Computed properties of GaScSb2SeTe5 (Pm)

This crystal was modelled from InSb3SeTe5 (Pm; itself made from Sb2Te3 by substitution) by replacing In by Ga, then replacing 33.3% of the Sb by Sc in an ordered pattern.

Method
Structure relaxed by PBE in the program Quantum ESPRESSO. Also run on that structure: the hybrid HSEsol (VASP).

Computing times, on virtual CPUs of a shared server
Method | k-points | One run
PBE (Quantum ESPRESSO) | 4×6×3 | 5.6 min on 8 CPUs
r2SCAN (VASP) | 4×6×3 | not given
HSEsol (VASP) | 2×4×2 | not given
One run is the wall time to compute the 10-atom cell from scratch, at fixed geometry with those k-points, plus any analysis of its bands, orbitals and charges, which differs between methods.

An atom moved by 0.9 Å as the cell relaxed, so its bonds may not be those that it was built with. A machine-learned potential finds that this structure, once disturbed, distorts and gains at least 12 meV per atom. The HSEsol k-mesh misses a band edge, which was reached by a step of 0.21 eV along the PBE bands. Spin-orbit coupling is left out of the properties listed below, though the crystal holds Te.

Properties
Method | Band gap (eV) | Formation energy (eV/atom) | Volume per atom (Å³) | Harmonic-mean electron mass (m_e)
PBE | 0.45 | −0.443 | 34.30 | 0.411
HSEsol | 1.14 | n/a | n/a | n/a

In PBE the gap is indirect; the valence edge is mainly Te p; the conduction edge is mainly Te p and Ga s. The machine-learned potential SevenNet-0 has no result, as it relaxes the crystal to another structure.

Structure
{"space_group": "Pm (No. 6)", "abc_angstrom": [7.417, 4.189, 11.252], "angles": [90, 101.16, 90], "sites": [["Se", "1a", 0.0414, 0, 0.0298], ["Ga", "1a", 0.5358, 0, 0.7001], ["Sc", "1a", 0.3804, 0, 0.1623], ["Sb", "1b", 0.1425, 0.5, 0.8768], ["Sb", "1b", 0.9203, 0.5, 0.2084], ["Te", "1a", 0.7586, 0, 0.3368], ["Te", "1a", 0.1864, 0, 0.6814], ["Te", "1b", 0.2941, 0.5, 0.3314], ["Te", "1b", 0.7278, 0.5, 0.6633], ["Te", "1b", 0.5126, 0.5, 0.0098]]}